Relaxed structures: VTiTaC3

In VTiTaC3, every C atom was replaced by B, Si or Ge. Each began in the structure of VTiTaC3, and the atoms and the lattice relaxed within its symmetry.

VTiTaC3 (Imm2), relaxed in r2SCAN (VASP):
{"group": "Imm2", "cell": {"a": 3.063, "b": 4.338, "c": 9.155}, "sites": [["C", "2b", 0, 0.5, 0.0022], ["C", "2b", 0, 0.5, 0.3278], ["C", "2b", 0, 0.5, 0.6692], ["Ta", "2a", 0, 0, 0.9988], ["Ti", "2a", 0, 0, 0.3328], ["V", "2a", 0, 0, 0.6693]]}

VTiTaC3 (Imm2), relaxed in rev-vdW-DF2 (CP2K):
{"group": "Imm2", "cell": {"a": 3.053, "b": 4.321, "c": 9.126}, "sites": [["C", "2b", 0, 0.5, 0.0021], ["C", "2b", 0, 0.5, 0.3282], ["C", "2b", 0, 0.5, 0.6691], ["Ta", "2a", 0, 0, 0.999], ["Ti", "2a", 0, 0, 0.3329], ["V", "2a", 0, 0, 0.6688]]}

VTiTaB3 (Imm2), relaxed in PBEsol (VASP):
{"group": "Imm2", "cell": {"a": 3.142, "b": 4.447, "c": 9.379}, "sites": [["B", "2b", 0, 0.5, 0.0072], ["B", "2b", 0, 0.5, 0.3242], ["B", "2b", 0, 0.5, 0.6693], ["Ta", "2a", 0, 0, 0.9993], ["Ti", "2a", 0, 0, 0.334], ["V", "2a", 0, 0, 0.6661]]}

VTiTaB3 (Imm2), relaxed in rev-vdW-DF2 (CP2K):
{"group": "Imm2", "cell": {"a": 3.157, "b": 4.469, "c": 9.429}, "sites": [["B", "2b", 0, 0.5, 0.007], ["B", "2b", 0, 0.5, 0.3246], ["B", "2b", 0, 0.5, 0.6689], ["Ta", "2a", 0, 0, 0.9993], ["Ti", "2a", 0, 0, 0.3338], ["V", "2a", 0, 0, 0.6663]]}

VTiTaSi3 (Imm2), unstable to distortion according to a learned potential, relaxed in PBEsol (VASP):
{"group": "Imm2", "cell": {"a": 3.562, "b": 5.009, "c": 10.482}, "sites": [["Si", "2b", 0, 0.5, 0.0077], ["Si", "2b", 0, 0.5, 0.3218], ["Si", "2b", 0, 0.5, 0.6701], ["Ta", "2a", 0, 0, 0.9941], ["Ti", "2a", 0, 0, 0.34], ["V", "2a", 0, 0, 0.6663]]}

VTiTaSi3 (Imm2), unstable to distortion according to a learned potential, relaxed in rev-vdW-DF2 (CP2K):
{"group": "Imm2", "cell": {"a": 3.582, "b": 5.056, "c": 10.61}, "sites": [["Si", "2b", 0, 0.5, 0.0071], ["Si", "2b", 0, 0.5, 0.3227], ["Si", "2b", 0, 0.5, 0.6697], ["Ta", "2a", 0, 0, 0.9945], ["Ti", "2a", 0, 0, 0.3393], ["V", "2a", 0, 0, 0.6666]]}

VTiTaGe3 (Imm2), unstable to distortion according to a learned potential, relaxed in PBEsol (VASP):
{"group": "Imm2", "cell": {"a": 3.619, "b": 5.11, "c": 10.739}, "sites": [["Ge", "2b", 0, 0.5, 0.0064], ["Ge", "2b", 0, 0.5, 0.323], ["Ge", "2b", 0, 0.5, 0.6701], ["Ta", "2a", 0, 0, 0.9944], ["Ti", "2a", 0, 0, 0.3395], ["V", "2a", 0, 0, 0.6666]]}

VTiTaGe3 (Imm2), unstable to distortion according to a learned potential, relaxed in rev-vdW-DF2 (CP2K):
{"group": "Imm2", "cell": {"a": 3.657, "b": 5.178, "c": 10.916}, "sites": [["Ge", "2b", 0, 0.5, 0.0057], ["Ge", "2b", 0, 0.5, 0.324], ["Ge", "2b", 0, 0.5, 0.6697], ["Ta", "2a", 0, 0, 0.995], ["Ti", "2a", 0, 0, 0.3388], ["V", "2a", 0, 0, 0.6667]]}

VTiTaB3 (Imm2), held on the lattice of VTiTaC3, relaxed in r2SCAN (VASP):
{"group": "Imm2", "cell": {"a": 3.063, "b": 4.338, "c": 9.154}, "sites": [["B", "2b", 0, 0.5, 0.0073], ["B", "2b", 0, 0.5, 0.3232], ["B", "2b", 0, 0.5, 0.6701], ["Ta", "2a", 0, 0, 0.9992], ["Ti", "2a", 0, 0, 0.3342], ["V", "2a", 0, 0, 0.666]]}

VTiTaB3 (Imm2), held on the lattice of VTiTaC3, relaxed in PBEsol (VASP):
{"group": "Imm2", "cell": {"a": 3.041, "b": 4.309, "c": 9.088}, "sites": [["B", "2b", 0, 0.5, 0.0068], ["B", "2b", 0, 0.5, 0.3227], ["B", "2b", 0, 0.5, 0.671], ["Ta", "2a", 0, 0, 0.9991], ["Ti", "2a", 0, 0, 0.3345], ["V", "2a", 0, 0, 0.6659]]}

VTiTaB3 (Imm2), held on the lattice of VTiTaC3, relaxed in rev-vdW-DF2 (CP2K):
{"group": "Imm2", "cell": {"a": 3.053, "b": 4.321, "c": 9.126}, "sites": [["B", "2b", 0, 0.5, 0.0068], ["B", "2b", 0, 0.5, 0.3232], ["B", "2b", 0, 0.5, 0.6706], ["Ta", "2a", 0, 0, 0.9992], ["Ti", "2a", 0, 0, 0.3343], ["V", "2a", 0, 0, 0.666]]}
